Tm5Co2Sb (I4/mcm)

The starting structure is that of Y5Ni2Bi (I4/mcm), with Y replaced by Tm, Ni replaced by Co, and Bi replaced by Sb.

VASP relaxed the atoms and the lattice in PBE, with PBE PAW potentials (Co, Sb, Tm_3), a 520 eV cutoff, Gaussian smearing of 0.1 eV and 5×5×5 k-points along the computed cell's own vectors. The spins are collinear and spin–orbit coupling is left out, so no moment has an orbital part. An atom's moment is the part within a sphere round it, so the atoms' moments needn't add up to the cell's.

Computing times, on virtual CPUs of a shared Intel Xeon server
Method | k-points | Work | Runs | Total CPU time
PBE (VASP) | 5×5×5 | 1 cell of 16 atoms, relaxed | 6 | 5.8 h
A total includes any relaxation, mostly from another method's geometry, and further runs for band edges, spin states, other properties or references, whose cells and meshes can differ.

The 4f electrons of Tm are frozen in the core, as in Tm³⁺, so no computed moment includes theirs. By Hund's rules the free ion has 7 μB, from spin and orbit together, and a crystal's field can lower that. The PBE formation energy is against the pure elements, each relaxed by the same method, and has no fitted corrections. In a test on known compounds, such values lay typically 0.05 eV per atom from measured enthalpies, and over 0.18 in one case of ten. It doesn't show whether the crystal is stable against other compounds.

Net spin moment of the 16-atom cell, without the 4f electrons of Tm: PBE gives 0.00 μB
Formation energy: PBE gives −0.447 eV/atom
Volume: PBE gives 23.29 Å³ per atom

In PBE the state given has no atom with a moment of 0.1 μB or more, and no gap or one of under 0.1 eV. Its spins started with sizes of 2.5 μB on Co. The crystal was first relaxed from a start with parallel spins, and two other patterns of signs were then tried at that geometry. Both ended with much the same moments as the first. An order that wasn't tried may lie lower. The relaxation kept the symmetry of the atoms and their starting spins. Any distortions of under 0.02 Å were then averaged out.

The crystal is tetragonal (I4/mcm). Its 16-atom cell in extended XYZ format, in Å:
16
Lattice="-3.7277 3.7277 6.7029 3.7277 -3.7277 6.7029 3.7277 3.7277 -6.7029" pbc="T T T"
Co 2.728 -0.999 6.703
Co 0.999 4.727 0
Co 0.999 2.728 6.703
Co 2.728 0.999 0
Sb 0 0 10.054
Sb 0 0 3.351
Tm 0 0 0
Tm 0 0 6.703
Tm 4.912 1.184 -1.771
Tm -1.184 2.543 4.931
Tm 2.543 1.184 4.931
Tm 1.184 2.543 -1.771
Tm -1.184 2.543 8.474
Tm 4.912 1.184 1.771
Tm 1.184 2.543 1.771
Tm 2.543 1.184 8.474

Spin moments in μB, without the 4f electrons of Tm, in the same order of atoms:
PBE: 0.00 0.00 0.00 0.00 0.00 0.00 0.00 0.00 0.00 0.00 0.00 0.00 0.00 0.00 0.00 0.00